Relaxed structures: Mg9LaSc2

One point defect at a time was put into Mg9LaSc2: Mg vacancy (10-fold site); Sc vacancy. The perfect cell has 36 atoms. Its lattice was held, and the atoms relaxed.

Mg9LaSc2 (C2/m), relaxed in r2SCAN:
{"group": "C2/m", "cell": {"a": 10.308, "b": 5.952, "c": 10.267, "beta": 109.55}, "sites": [["La", "2a", 0, 0, 0], ["Mg", "2d", 0, 0.5, 0.5], ["Mg", "4i", 0.0901, 0.5, 0.2607], ["Mg", "4i", 0.1654, 0.5, 0.9975], ["Mg", "8j", 0.1648, 0.2453, 0.7393], ["Sc", "4i", 0.1469, 0, 0.44]]}

Mg9LaSc2 (C2/m), relaxed in PBEsol:
{"group": "C2/m", "cell": {"a": 10.224, "b": 5.903, "c": 10.215, "beta": 109.49}, "sites": [["La", "2a", 0, 0, 0], ["Mg", "2d", 0, 0.5, 0.5], ["Mg", "4i", 0.0902, 0.5, 0.261], ["Mg", "4i", 0.1654, 0.5, 0.9972], ["Mg", "8j", 0.1648, 0.2452, 0.7391], ["Sc", "4i", 0.1473, 0, 0.4415]]}

A neutral Mg vacancy (10-fold site) in Mg9LaSc2 (C2/m), 36-atom cell, relaxed in r2SCAN:
35
Lattice="2.9758 1.7181 9.6745 -8.9273 -5.1542 0 8.9273 -5.1542 0" pbc="T T T"
Mg -0.026 -6.892 0.038
Mg 5.936 -6.832 0.007
Mg 3.009 -1.741 0.012
La 2.934 -5.238 0.118
La -2.919 -5.075 0.087
Mg -1.547 -7.732 2.539
Mg 4.404 -7.734 2.51
Mg -5.994 -5.108 2.521
Mg -0.02 -5.105 2.533
Mg 5.93 -5.122 2.51
Mg -1.455 -2.556 2.483
Mg 1.457 -2.568 2.522
Mg 4.467 -2.597 2.494
Mg 1.463 -7.73 2.622
Sc -3.054 -5.107 4.105
Sc 2.925 -5.18 4.278
Sc 8.907 -5.11 4.286
Mg -2.967 -1.761 4.839
Mg 3.022 -1.704 4.845
Mg -0.289 -6.702 4.978
Sc 5.897 -3.581 5.349
Sc 0.1 -3.311 5.366
Sc -5.907 -3.463 5.45
Mg 1.483 -5.969 7.147
Mg -2.744 -3.615 7.108
Mg 8.879 -3.451 7.14
Mg 4.76 -0.988 7.099
Mg 4.432 -6.076 7.165
Mg 3.027 -3.476 7.162
Mg -1.438 -0.878 7.162
Mg 1.523 -0.804 7.161
Mg -0.088 -6.82 9.599
Mg -2.982 -1.777 9.641
Mg 3.056 -1.689 9.616
La 2.946 -8.573 9.654

A neutral Mg vacancy (10-fold site) in Mg9LaSc2 (C2/m), 36-atom cell, relaxed in PBEsol:
35
Lattice="2.9513 1.7039 9.6296 -8.8539 -5.1118 0 8.8539 -5.1118 0" pbc="T T T"
Mg -5.891 -6.819 0
La 8.781 -5.073 0.029
Mg -0.021 -6.841 0.063
La -2.878 -5.018 0.114
La 2.902 -5.208 0.155
Mg -1.446 -2.529 2.449
Mg 4.332 -7.644 2.487
Mg -5.999 -5.051 2.509
Mg 5.88 -5.076 2.473
Mg 1.448 -2.553 2.505
Mg 4.423 -2.573 2.463
Mg -1.547 -7.653 2.565
Mg -0.032 -5.059 2.567
Mg 1.413 -7.641 2.744
Sc -3.118 -5.015 4.002
Sc 2.934 -5.112 4.276
Sc 8.822 -5.108 4.272
Mg -2.943 -1.771 4.81
Mg 3.029 -1.686 4.825
Mg -0.633 -6.438 5.145
Sc 5.841 -3.644 5.292
Sc 0.181 -3.235 5.32
Sc -5.793 -3.474 5.423
Mg -2.535 -3.687 7.008
Mg 4.912 -1.094 7.006
Mg 4.398 -6.075 7.141
Mg 1.476 -5.922 7.075
Mg 3.04 -3.459 7.133
Mg 8.812 -3.424 7.051
Mg -1.406 -0.894 7.118
Mg 1.551 -0.781 7.131
Mg -0.127 -6.738 9.496
Mg 8.828 -5.063 9.617
Mg -2.967 -1.787 9.581
Mg 3.061 -1.667 9.553

A neutral Sc vacancy in Mg9LaSc2 (C2/m), 36-atom cell, relaxed in r2SCAN:
35
Lattice="2.9758 1.7181 9.6745 -8.9273 -5.1542 0 8.9273 -5.1542 0" pbc="T T T"
Mg -0.005 -6.877 0.034
Mg -2.98 -1.721 0.026
Mg 2.969 -1.72 0.034
Mg -1.533 -7.693 2.523
Mg 1.533 -7.69 2.522
Mg -5.893 -5.136 2.522
Mg 0.002 -5.103 2.525
Mg 5.891 -5.136 2.512
Mg -4.509 -2.603 2.523
Mg -1.502 -2.639 2.512
Mg 1.499 -2.636 2.523
Mg 4.509 -2.6 2.525
Sc -2.979 -5.162 4.275
Sc 2.967 -5.153 4.275
Mg -0.001 -6.797 4.842
Mg -3.033 -1.751 4.841
Mg 3.04 -1.757 4.842
Sc 0.005 -3.489 5.453
Sc -5.899 -3.406 5.455
Sc 5.908 -3.405 5.453
Mg -1.528 -6.029 7.164
Mg 1.532 -6.028 7.16
Mg 4.455 -5.971 7.16
Mg -2.944 -3.465 7.16
Mg 2.942 -3.463 7.164
Mg 8.931 -3.463 7.166
Mg -1.466 -0.847 7.176
Mg 1.466 -0.842 7.166
Mg 4.472 -0.814 7.16
La -5.955 -3.438 9.591
La -0.001 -3.435 9.553
La 5.953 -3.438 9.553
Mg 0.013 -6.871 9.668
Mg -2.987 -1.724 9.669
Mg 2.984 -1.708 9.668

A neutral Sc vacancy in Mg9LaSc2 (C2/m), 36-atom cell, relaxed in PBEsol:
35
Lattice="2.9513 1.7039 9.6296 -8.8539 -5.1118 0 8.8539 -5.1118 0" pbc="T T T"
Mg -0.004 -6.82 0.038
Mg -2.955 -1.706 0.027
Mg 2.945 -1.706 0.038
Mg -1.521 -7.636 2.519
Mg 1.521 -7.631 2.517
Mg -5.848 -5.09 2.517
Mg 0.003 -5.064 2.517
Mg 5.843 -5.091 2.505
Mg -4.47 -2.581 2.513
Mg -1.488 -2.618 2.505
Mg 1.48 -2.612 2.519
Mg 4.47 -2.577 2.517
Sc -2.955 -5.12 4.277
Sc 2.942 -5.111 4.277
Mg 0 -6.743 4.822
Mg -3.007 -1.736 4.819
Mg 3.014 -1.741 4.822
Sc 0.004 -3.47 5.424
Sc -5.841 -3.372 5.423
Sc 5.851 -3.373 5.424
Mg -1.518 -5.981 7.13
Mg 1.522 -5.981 7.127
Mg 4.42 -5.918 7.127
Mg -2.915 -3.437 7.127
Mg 2.915 -3.436 7.13
Mg 8.858 -3.436 7.126
Mg -1.453 -0.839 7.134
Mg 1.453 -0.834 7.126
Mg 4.435 -0.803 7.127
La -5.904 -3.409 9.528
La -0.001 -3.408 9.486
La 5.902 -3.409 9.486
Mg 0.011 -6.814 9.621
Mg -2.96 -1.709 9.621
Mg 2.958 -1.695 9.621
